Relaxed structures: BaCaBiH

In BaCaBiH, a fraction x of the Bi atoms was replaced by Sb. Every composition used one cell of 12 atoms with 3 of these sites, and the atoms and the lattice relaxed.

BaCaBiH (P-6m2), relaxed in AM05 (VASP):
{"group": "P-6m2", "cell": {"a": 5.226, "c": 4.85}, "sites": [["Ba", "1b", 0, 0, 0.5], ["Bi", "1e", "2/3", "1/3", 0], ["Ca", "1c", "1/3", "2/3", 0], ["H", "1d", "1/3", "2/3", 0.5]]}

BaCaBiH (P-6m2), relaxed in SCAN+rVV10 (VASP):
{"group": "P-6m2", "cell": {"a": 5.236, "c": 4.873}, "sites": [["Ba", "1a", 0, 0, 0], ["Bi", "1f", "2/3", "1/3", 0.5], ["Ca", "1d", "1/3", "2/3", 0.5], ["H", "1c", "1/3", "2/3", 0]]}

BaCaBiH (P-6m2), relaxed in B1WC (VASP):
{"group": "P-6m2", "cell": {"a": 5.204, "c": 4.822}, "sites": [["Ba", "1b", 0, 0, 0.5], ["Bi", "1e", "2/3", "1/3", 0], ["Ca", "1c", "1/3", "2/3", 0], ["H", "1d", "1/3", "2/3", 0.5]]}

Ba3Ca3Bi2SbH3 (R32), relaxed in PBEsol (our DFT code):
{"group": "R32", "cell": {"a": 8.971, "c": 14.426}, "sites": [["Ba", "9e", 0, 0.3349, 0.5], ["Bi", "6c", 0, 0, 0.334], ["Ca", "9d", 0, 0.6695, 0], ["H", "9e", 0, 0.6649, 0.5], ["Sb", "3a", 0, 0, 0]]}

Ba3Ca3Bi2SbH3 (R32), relaxed in r2SCAN (our DFT code):
{"group": "R32", "cell": {"a": 9.069, "c": 14.776}, "sites": [["Ba", "9e", 0, 0.3348, 0.5], ["Bi", "6c", 0, 0, 0.3339], ["Ca", "9d", 0, 0.6692, 0], ["H", "9e", 0, 0.6649, 0.5], ["Sb", "3a", 0, 0, 0]]}

Ba3Ca3Bi2SbH3 (R32), relaxed in AM05 (VASP):
{"group": "R32", "cell": {"a": 9.006, "c": 14.532}, "sites": [["Ba", "9e", 0, 0.3348, 0.5], ["Bi", "6c", 0, 0, 0.334], ["Ca", "9d", 0, 0.6694, 0], ["H", "9e", 0, 0.6649, 0.5], ["Sb", "3a", 0, 0, 0]]}

Ba3Ca3Bi2SbH3 (R32), relaxed in SCAN+rVV10 (VASP):
{"group": "R32", "cell": {"a": 9.03, "c": 14.624}, "sites": [["Ba", "9e", 0, 0.3341, 0.5], ["Bi", "6c", 0, 0, 0.3338], ["Ca", "9d", 0, 0.6687, 0], ["H", "9e", 0, 0.666, 0.5], ["Sb", "3a", 0, 0, 0]]}

Ba3Ca3Bi2SbH3 (R32), relaxed in B1WC (VASP):
{"group": "R32", "cell": {"a": 8.97, "c": 14.449}, "sites": [["Ba", "9e", 0, 0.3346, 0.5], ["Bi", "6c", 0, 0, 0.3338], ["Ca", "9d", 0, 0.6693, 0], ["H", "9e", 0, 0.6651, 0.5], ["Sb", "3a", 0, 0, 0]]}

Ba3Ca3Bi2SbH3 (R32), relaxed in LDA (SIESTA):
{"group": "R32", "cell": {"a": 8.884, "c": 14.263}, "sites": [["Ba", "9e", 0, 0.3347, 0.5], ["Bi", "6c", 0, 0, 0.3339], ["Ca", "9d", 0, 0.6694, 0], ["H", "9e", 0, 0.6652, 0.5], ["Sb", "3a", 0, 0, 0]]}

Ba3Ca3BiSb2H3 (R32), relaxed in PBEsol (our DFT code):
{"group": "R32", "cell": {"a": 8.924, "c": 14.406}, "sites": [["Ba", "9d", 0, 0.3318, 0], ["Bi", "3b", 0, 0, 0.5], ["Ca", "9e", 0, 0.6639, 0.5], ["H", "9d", 0, 0.6683, 0], ["Sb", "6c", 0, 0, 0.1672]]}

Ba3Ca3BiSb2H3 (R32), relaxed in r2SCAN (our DFT code):
{"group": "R32", "cell": {"a": 9.025, "c": 14.754}, "sites": [["Ba", "9d", 0, 0.3319, 0], ["Bi", "3b", 0, 0, 0.5], ["Ca", "9e", 0, 0.6642, 0.5], ["H", "9d", 0, 0.6682, 0], ["Sb", "6c", 0, 0, 0.167]]}

Ba3Ca3BiSb2H3 (R32), relaxed in AM05 (VASP):
{"group": "R32", "cell": {"a": 8.96, "c": 14.514}, "sites": [["Ba", "9d", 0, 0.3319, 0], ["Bi", "3b", 0, 0, 0.5], ["Ca", "9e", 0, 0.664, 0.5], ["H", "9d", 0, 0.6683, 0], ["Sb", "6c", 0, 0, 0.1671]]}

Ba3Ca3BiSb2H3 (R32), relaxed in B1WC (VASP):
{"group": "R32", "cell": {"a": 8.927, "c": 14.432}, "sites": [["Ba", "9e", 0, 0.332, 0.5], ["Bi", "3a", 0, 0, 0], ["Ca", "9d", 0, 0.6641, 0], ["H", "9e", 0, 0.6682, 0.5], ["Sb", "6c", 0, 0, 0.3329]]}

BaCaSbH (P-6m2), relaxed in HSE06 (our DFT code):
{"group": "P-6m2", "cell": {"a": 5.185, "c": 4.906}, "sites": [["Ba", "1b", 0, 0, 0.5], ["Ca", "1c", "1/3", "2/3", 0], ["H", "1d", "1/3", "2/3", 0.5], ["Sb", "1e", "2/3", "1/3", 0]]}

BaCaSbH (P-6m2), relaxed in PBEsol (our DFT code):
{"group": "P-6m2", "cell": {"a": 5.126, "c": 4.795}, "sites": [["Ba", "1b", 0, 0, 0.5], ["Ca", "1c", "1/3", "2/3", 0], ["H", "1d", "1/3", "2/3", 0.5], ["Sb", "1e", "2/3", "1/3", 0]]}

BaCaSbH (P-6m2), relaxed in r2SCAN (our DFT code):
{"group": "P-6m2", "cell": {"a": 5.186, "c": 4.911}, "sites": [["Ba", "1b", 0, 0, 0.5], ["Ca", "1c", "1/3", "2/3", 0], ["H", "1d", "1/3", "2/3", 0.5], ["Sb", "1e", "2/3", "1/3", 0]]}

BaCaSbH (P-6m2), relaxed in AM05 (VASP):
{"group": "P-6m2", "cell": {"a": 5.147, "c": 4.831}, "sites": [["Ba", "1b", 0, 0, 0.5], ["Ca", "1c", "1/3", "2/3", 0], ["H", "1d", "1/3", "2/3", 0.5], ["Sb", "1e", "2/3", "1/3", 0]]}

BaCaSbH (P-6m2), relaxed in SCAN+rVV10 (VASP):
{"group": "P-6m2", "cell": {"a": 5.172, "c": 4.874}, "sites": [["Ba", "1a", 0, 0, 0], ["Ca", "1d", "1/3", "2/3", 0.5], ["H", "1c", "1/3", "2/3", 0], ["Sb", "1f", "2/3", "1/3", 0.5]]}

BaCaSbH (P-6m2), relaxed in B1WC (VASP):
{"group": "P-6m2", "cell": {"a": 5.13, "c": 4.804}, "sites": [["Ba", "1b", 0, 0, 0.5], ["Ca", "1c", "1/3", "2/3", 0], ["H", "1d", "1/3", "2/3", 0.5], ["Sb", "1e", "2/3", "1/3", 0]]}

BaCaSbH (P-6m2), relaxed in LDA (SIESTA):
{"group": "P-6m2", "cell": {"a": 5.079, "c": 4.741}, "sites": [["Ba", "1b", 0, 0, 0.5], ["Ca", "1c", "1/3", "2/3", 0], ["H", "1d", "1/3", "2/3", 0.5], ["Sb", "1e", "2/3", "1/3", 0]]}
